Relaxed structures: Zn5S3Se2

In Zn5S3Se2, every Zn atom was replaced by Mg, Cu or Cd. Each began in the structure of Zn5S3Se2, and the atoms and the lattice relaxed within its symmetry.

Cu5S3Se2 (R3m), relaxed in PBE (VASP):
{"group": "R3m", "cell": {"a": 3.72, "c": 47.4}, "sites": [["Cu", "3a", 0, 0, 0.001], ["Cu", "3a", 0, 0, 0.2711], ["Cu", "3a", 0, 0, 0.4692], ["Cu", "3a", 0, 0, 0.73], ["Cu", "3a", 0, 0, 0.8652], ["S", "3a", 0, 0, 0.0489], ["S", "3a", 0, 0, 0.3182], ["S", "3a", 0, 0, 0.5164], ["Se", "3a", 0, 0, 0.7809], ["Se", "3a", 0, 0, 0.916]]}
